Relaxed structures: Hf2Ti3N5

In Hf2Ti3N5, every Hf atom was replaced by Zr, Nb or Mo. Each began in the structure of Hf2Ti3N5, and the atoms and the lattice relaxed within its symmetry.

Nb2Ti3N5 (Immm), held on the lattice of Hf2Ti3N5, relaxed in PBEsol (VASP):
{"group": "Immm", "cell": {"a": 3.067, "b": 4.348, "c": 15.296}, "sites": [["N", "2d", 0, 0.5, 0], ["N", "4j", 0, 0.5, 0.1942], ["N", "4j", 0, 0.5, 0.403], ["Nb", "4i", 0, 0, 0.2005], ["Ti", "2a", 0, 0, 0], ["Ti", "4i", 0, 0, 0.4046]]}
